Tetragonal Sr2Mn2ZnSn3 from first principles

This crystal was modelled from Sr2Mn2ZnBi3 (I4mm; itself made from SrMnBi2 by substitution) by replacing Bi by Sn.

How was it computed?
We optimised the atoms and lattice with plane-wave PBEsol, keeping the symmetry. We then ran r2SCAN on the result. For comparison we relaxed it with the machine-learned potential SevenNet-0.

Computing times, on virtual CPUs of a shared Intel Xeon (Granite Rapids) server
Method | k-points | One run
PBEsol | 9×9×9 | 2.3 min on 4 CPUs
r2SCAN | 9×9×9 | 6.6 min on 2 CPUs
SevenNet-0 | n/a | under 1 s on 1 CPU
One run is the wall time to compute the 8-atom cell from scratch, at fixed geometry with those k-points, plus any analysis of its bands, orbitals and charges, which differs between methods.

The density of states is a broadened average over interpolated bands, and can be 20% or more from the value at the Fermi level itself. The formation energy's elemental references include antiferromagnetic fcc Mn. Bulk Sr2Mn2ZnSn3 was computed with parallel spins. At its relaxed geometry under PBEsol, the lower of two antiparallel starts ends within 15 meV per magnetic atom, so the true order is left open.

Where are the atoms?
The crystal is tetragonal (I4mm). Its primitive cell in extended XYZ format, in Å:
8
Lattice="-2.1104 2.1104 11.5563 2.1104 -2.1104 11.5563 2.1104 2.1104 -11.5563" pbc="T T T"
Mn 0 2.11 5.658
Mn 2.11 0 5.658
Zn 0 0 15.926
Sr 0 0 2.914
Sr 0 0 20.28
Sn 0 2.11 0.04
Sn 2.11 0 0.04
Sn 0 0 7.265

What does the calculation predict?
Property | PBEsol | SevenNet-0 | r2SCAN
Formation energy (eV/atom) | −0.040 | −0.132 | n/a
Spin moment per atom (μB) | 0.75 | n/a | 0.86
Volume per atom (Å³) | 25.73 | 26.93 | n/a
Bulk modulus (GPa) | n/a | 27 | n/a
Density of states at E_F (states/eV per atom) | 0.60 | n/a | 0.55

It has no band gap in PBEsol.

What is known of its stability?
At 0 K, SevenNet-0 finds no imaginary vibration at the zone centre.